Relaxed structures: Ga4TeSe3

The Se and Te atoms of Ga4TeSe3 were arranged in different patterns on the sites that they share. All patterns used one cell of 16 atoms with 8 of these sites, and the atoms and the lattice relaxed.

Ga4TeSe3 (P-3m1), P-3m1 order with 17% unlike pairs, relaxed in r2SCAN+D3(BJ) (VASP):
{"group": "P-3m1", "cell": {"a": 3.837, "c": 32.559}, "sites": [["Ga", "2d", "1/3", "2/3", 0.0847], ["Ga", "2d", "1/3", "2/3", 0.1595], ["Ga", "2d", "1/3", "2/3", 0.5842], ["Ga", "2d", "1/3", "2/3", 0.6586], ["Se", "2d", "1/3", "2/3", 0.4501], ["Se", "2d", "1/3", "2/3", 0.8061], ["Se", "2d", "1/3", "2/3", 0.9496], ["Te", "2d", "1/3", "2/3", 0.2996]]}

Ga4TeSe3 (P-3m1), P-3m1 order with 17% unlike pairs, relaxed in rev-vdW-DF2 (Quantum ESPRESSO):
{"group": "P-3m1", "cell": {"a": 3.872, "c": 32.578}, "sites": [["Ga", "2d", "1/3", "2/3", 0.0847], ["Ga", "2d", "1/3", "2/3", 0.16], ["Ga", "2d", "1/3", "2/3", 0.5846], ["Ga", "2d", "1/3", "2/3", 0.6595], ["Se", "2d", "1/3", "2/3", 0.4505], ["Se", "2d", "1/3", "2/3", 0.8049], ["Se", "2d", "1/3", "2/3", 0.9503], ["Te", "2d", "1/3", "2/3", 0.298]]}

Ga4TeSe3 (P-3m1), P-3m1 order with 17% unlike pairs, relaxed in LDA (GPAW):
{"group": "P-3m1", "cell": {"a": 3.8, "c": 31.785}, "sites": [["Ga", "2d", "1/3", "2/3", 0.0841], ["Ga", "2d", "1/3", "2/3", 0.1601], ["Ga", "2d", "1/3", "2/3", 0.5842], ["Ga", "2d", "1/3", "2/3", 0.6599], ["Se", "2d", "1/3", "2/3", 0.4515], ["Se", "2d", "1/3", "2/3", 0.8041], ["Se", "2d", "1/3", "2/3", 0.9516], ["Te", "2d", "1/3", "2/3", 0.2971]]}

Ga4TeSe3 (P3m1), relaxed in r2SCAN+D3(BJ) (VASP):
{"group": "P3m1", "cell": {"a": 3.837, "c": 32.582}, "sites": [["Ga", "1a", 0, 0, 0.3386], ["Ga", "1a", 0, 0, 0.4129], ["Ga", "1a", 0, 0, 0.8381], ["Ga", "1a", 0, 0, 0.9128], ["Ga", "1c", "2/3", "1/3", 0.0823], ["Ga", "1c", "2/3", "1/3", 0.157], ["Ga", "1c", "2/3", "1/3", 0.5954], ["Ga", "1c", "2/3", "1/3", 0.6697], ["Se", "1a", 0, 0, 0.0481], ["Se", "1a", 0, 0, 0.1915], ["Se", "1a", 0, 0, 0.7042], ["Se", "1c", "2/3", "1/3", 0.4474], ["Se", "1c", "2/3", "1/3", 0.8039], ["Se", "1c", "2/3", "1/3", 0.9472], ["Te", "1a", 0, 0, 0.5536], ["Te", "1c", "2/3", "1/3", 0.2968]]}

Ga4TeSe3 (P3m1), relaxed in rev-vdW-DF2 (Quantum ESPRESSO):
{"group": "P3m1", "cell": {"a": 3.87, "c": 32.501}, "sites": [["Ga", "1a", 0, 0, 0.3384], ["Ga", "1a", 0, 0, 0.4135], ["Ga", "1a", 0, 0, 0.8378], ["Ga", "1a", 0, 0, 0.9132], ["Ga", "1c", "2/3", "1/3", 0.0823], ["Ga", "1c", "2/3", "1/3", 0.1577], ["Ga", "1c", "2/3", "1/3", 0.5944], ["Ga", "1c", "2/3", "1/3", 0.6695], ["Se", "1a", 0, 0, 0.0473], ["Se", "1a", 0, 0, 0.193], ["Se", "1a", 0, 0, 0.7047], ["Se", "1c", "2/3", "1/3", 0.4488], ["Se", "1c", "2/3", "1/3", 0.8028], ["Se", "1c", "2/3", "1/3", 0.9484], ["Te", "1a", 0, 0, 0.5519], ["Te", "1c", "2/3", "1/3", 0.2959]]}

Ga4TeSe3 (P3m1), relaxed in LDA (GPAW):
{"group": "P3m1", "cell": {"a": 3.8, "c": 31.785}, "sites": [["Ga", "1a", 0, 0, 0.3379], ["Ga", "1a", 0, 0, 0.4136], ["Ga", "1a", 0, 0, 0.8378], ["Ga", "1a", 0, 0, 0.9138], ["Ga", "1c", "2/3", "1/3", 0.0819], ["Ga", "1c", "2/3", "1/3", 0.1579], ["Ga", "1c", "2/3", "1/3", 0.594], ["Ga", "1c", "2/3", "1/3", 0.6697], ["Se", "1a", 0, 0, 0.0463], ["Se", "1a", 0, 0, 0.1937], ["Se", "1a", 0, 0, 0.7055], ["Se", "1c", "2/3", "1/3", 0.4495], ["Se", "1c", "2/3", "1/3", 0.8022], ["Se", "1c", "2/3", "1/3", 0.9496], ["Te", "1a", 0, 0, 0.5511], ["Te", "1c", "2/3", "1/3", 0.295]]}

Ga4TeSe3 (P-3m1), P-3m1 order with 0% unlike pairs, relaxed in r2SCAN+D3(BJ) (VASP):
{"group": "P-3m1", "cell": {"a": 3.837, "c": 32.549}, "sites": [["Ga", "2d", "1/3", "2/3", 0.3294], ["Ga", "2d", "1/3", "2/3", 0.4038], ["Ga", "2d", "1/3", "2/3", 0.8402], ["Ga", "2d", "1/3", "2/3", 0.915], ["Se", "2d", "1/3", "2/3", 0.0506], ["Se", "2d", "1/3", "2/3", 0.1941], ["Se", "2d", "1/3", "2/3", 0.705], ["Te", "2d", "1/3", "2/3", 0.5544]]}

Ga4TeSe3 (P-3m1), P-3m1 order with 0% unlike pairs, relaxed in rev-vdW-DF2 (Quantum ESPRESSO):
{"group": "P-3m1", "cell": {"a": 3.873, "c": 32.507}, "sites": [["Ga", "2d", "1/3", "2/3", 0.3292], ["Ga", "2d", "1/3", "2/3", 0.4044], ["Ga", "2d", "1/3", "2/3", 0.8395], ["Ga", "2d", "1/3", "2/3", 0.915], ["Se", "2d", "1/3", "2/3", 0.0499], ["Se", "2d", "1/3", "2/3", 0.1956], ["Se", "2d", "1/3", "2/3", 0.7059], ["Te", "2d", "1/3", "2/3", 0.553]]}

Ga4TeSe3 (P-3m1), P-3m1 order with 0% unlike pairs, relaxed in LDA (GPAW):
{"group": "P-3m1", "cell": {"a": 3.8, "c": 31.766}, "sites": [["Ga", "2d", "1/3", "2/3", 0.3285], ["Ga", "2d", "1/3", "2/3", 0.4043], ["Ga", "2d", "1/3", "2/3", 0.8399], ["Ga", "2d", "1/3", "2/3", 0.9159], ["Se", "2d", "1/3", "2/3", 0.0484], ["Se", "2d", "1/3", "2/3", 0.1958], ["Se", "2d", "1/3", "2/3", 0.7072], ["Te", "2d", "1/3", "2/3", 0.5526]]}
